Relaxed structures: MgRuO4

Films of MgRuO4 with (001) faces were cut to different thicknesses. Each has the bulk's composition, and bare surfaces. Indices refer to the conventional cell of the ordered crystal (P21/c). On the tetragonal axes of the simpler crystal in which Mg and Ru aren't told apart, (001) is of the type {101}. The in-plane lattice was held at the bulk's, and all atoms relaxed.

MgRuO4 (P21/c), relaxed in PBEsol:
{"group": "P2_1/c", "cell": {"a": 5.6, "b": 4.518, "c": 5.475, "beta": 114.16}, "sites": [["Mg", "2a", 0, 0, 0], ["O", "4e", 0.1911, 0.2073, 0.3665], ["O", "4e", 0.3526, 0.7345, 0.6773], ["Ru", "2d", 0.5, 0, 0.5]]}

The (001) surface of MgRuO4 (P21/c), 5.0 Å film, relaxed in r2SCAN:
12
Lattice="5.587 0 0 0 4.5236 0 0 0 17.2706" pbc="T T F"
O 3.841 3.537 6.474
O 0.97 2.958 6.8
Ru 4.963 2.58 7.396
Mg 2.328 4.431 7.493
O 3.597 1.381 7.965
O 0.637 0.946 8.143
O 4.949 3.208 9.128
O 1.989 3.643 9.305
Mg 3.259 2.169 9.777
Ru 0.623 0.318 9.875
O 4.616 0.696 10.471
O 1.745 1.275 10.797

The (001) surface of MgRuO4 (P21/c), 5.0 Å film, relaxed in PBEsol:
12
Lattice="5.5994 0 0 0 4.5178 0 0 0 17.2706" pbc="T T F"
O 3.869 3.5 6.464
O 0.955 3.025 6.811
Ru 4.976 2.546 7.421
Mg 2.355 4.409 7.479
O 3.629 1.348 7.983
O 0.674 0.984 8.142
O 4.925 3.243 9.129
O 1.969 3.607 9.288
Ru 0.622 0.287 9.85
Mg 3.244 2.15 9.791
O 4.644 0.766 10.459
O 1.73 1.241 10.806

The (001) surface of MgRuO4 (P21/c), 7.5 Å film, relaxed in r2SCAN:
18
Lattice="5.587 0 0 0 4.5236 0 0 0 19.7684" pbc="T T F"
O 3.83 3.536 6.507
O 0.936 2.958 6.75
Ru 4.959 2.519 7.398
Mg 2.276 4.486 7.464
O 3.591 1.384 7.965
O 0.603 0.947 8.2
O 4.951 3.224 9.11
O 2.042 3.613 9.244
Ru 0.558 0 9.884
Mg 3.352 2.262 9.884
O 4.662 0.911 10.524
O 1.752 1.3 10.658
O 0.514 3.577 11.569
O 3.113 3.14 11.803
Mg 4.427 0.038 12.304
Ru 1.745 2.004 12.37
O 0.181 1.566 13.019
O 2.873 0.987 13.262

The (001) surface of MgRuO4 (P21/c), 7.5 Å film, relaxed in PBEsol:
18
Lattice="5.5994 0 0 0 4.5178 0 0 0 19.7684" pbc="T T F"
O 3.882 3.499 6.523
O 0.948 3.007 6.768
Ru 5 2.472 7.427
Mg 2.304 4.455 7.465
O 3.622 1.345 7.987
O 0.624 0.97 8.205
O 4.954 3.236 9.107
O 2.033 3.592 9.248
Ru 0.56 0 9.884
Mg 3.359 2.259 9.884
O 4.686 0.926 10.521
O 1.764 1.282 10.661
O 0.495 3.547 11.564
O 3.096 3.173 11.782
Mg 4.415 0.062 12.303
Ru 1.719 2.046 12.342
O 0.171 1.511 13.001
O 2.836 1.019 13.245

The (001) surface of MgRuO4 (P21/c), 10.0 Å film, relaxed in r2SCAN:
24
Lattice="5.587 0 0 0 4.5236 0 0 0 22.2662" pbc="T T F"
O 3.775 3.511 6.456
O 0.871 2.977 6.719
Ru 4.91 2.537 7.387
Mg 2.262 4.461 7.438
O 3.603 1.354 7.942
O 0.647 0.974 8.183
O 4.897 3.276 9.069
O 1.995 3.589 9.208
Ru 0.577 0.09 9.856
Mg 3.303 2.224 9.88
O 4.638 0.868 10.517
O 1.7 1.281 10.717
O 0.533 3.543 11.549
O 3.183 3.13 11.749
Ru 1.657 2.351 12.411
Mg 4.518 4.485 12.386
O 0.239 1.327 13.058
O 2.923 1.014 13.197
O 1.587 3.236 14.084
O 4.218 3.616 14.324
Mg 5.558 2.199 14.828
Ru 2.911 0.275 14.879
O 1.362 0.715 15.547
O 4.046 1.249 15.81

The (001) surface of MgRuO4 (P21/c), 10.0 Å film, relaxed in PBEsol:
24
Lattice="5.5994 0 0 0 4.5178 0 0 0 22.2662" pbc="T T F"
O 3.83 3.485 6.481
O 0.894 3.022 6.742
Ru 4.958 2.499 7.418
Mg 2.293 4.443 7.445
O 3.643 1.324 7.97
O 0.671 1.001 8.195
O 4.914 3.288 9.074
O 2 3.58 9.219
Ru 0.582 0.081 9.86
Mg 3.312 2.223 9.891
O 4.662 0.885 10.517
O 1.711 1.278 10.731
O 0.528 3.537 11.535
O 3.176 3.144 11.749
Ru 1.657 2.34 12.406
Mg 4.526 4.481 12.376
O 0.239 1.321 13.047
O 2.924 1.029 13.192
O 1.568 3.26 14.071
O 4.195 3.583 14.296
Ru 2.881 0.24 14.848
Mg 5.545 2.184 14.821
O 1.344 0.763 15.524
O 4.008 1.226 15.785
